YScCSe (P-6m2)

The starting structure is a calculated one from the Open Quantum Materials Database.

Method
Our DFT code relaxed the cell in PBEsol, with our DFT code's soft PAW datasets, plane waves to 420 eV, Gaussian smearing of 0.1 eV. A copy was also relaxed with the machine-learned potential PET-OMAD-S, r2SCAN (our DFT code) and MS1 (VASP).

Computing times, on virtual CPUs of a shared AMD EPYC server
Method | k-points | One run
PBEsol (our DFT code) | 12×12×3 | 33 s on 1 CPU
r2SCAN (our DFT code) | 12×12×3 | 59 s on 1 CPU
MS1 (VASP) | 12×12×3 | not given
HSE06 (our DFT code) | 10×10×3 | 46 s on 6 CPUs
HISS (our DFT code) | 10×10×3 | 50 s on 6 CPUs
PET-OMAD-S | n/a | under 1 s on 1 CPU
One run is the wall time to compute the 8-atom cell from scratch, at fixed geometry with those k-points, plus any analysis of its bands, orbitals and charges, which differs between methods.

The formation energy's elemental references include diamond-cubic C. MS1 is a meta-GGA “made simple”, with one fitted parameter. The density of states is a broadened average over interpolated bands, and can be 20% or more from the value at the Fermi level itself.

Properties
Formation energy (eV/atom): PBEsol gives −1.204, PET-OMAD-S gives −1.210, r2SCAN gives −1.409, MS1 gives −1.251
Volume per atom (Å³): PBEsol gives 17.75, PET-OMAD-S gives 17.73, r2SCAN gives 18.34, MS1 gives 18.52
Bulk modulus (GPa): PBEsol gives 113, PET-OMAD-S gives 105
Density of states at E_F (states/eV per atom): PBEsol gives 0.09, r2SCAN gives 0.03
Shear modulus (GPa): PBEsol gives 76, PET-OMAD-S gives 76
Debye temperature from elasticity (K): PBEsol gives 479, PET-OMAD-S gives 479
Highest phonon at Γ (cm⁻¹): PBEsol gives 542, PET-OMAD-S gives 531

It has no band gap in PBEsol, and the states at the Fermi level are mainly Sc d and Y d.

Stability
At 0 K, PBEsol finds no imaginary vibration in a supercell of 256 atoms.

Structure
{"space_group": "P-6m2 (No. 187)", "abc_angstrom": [3.597, 3.597, 12.666], "angles": [90, 90, 120], "sites": [["C", "2h", 0.3333, 0.6667, 0.2368], ["Sc", "2g", 0, 0, 0.143], ["Se", "1e", 0.6667, 0.3333, 0], ["Se", "1b", 0, 0, 0.5], ["Y", "2i", 0.6667, 0.3333, 0.3423]]}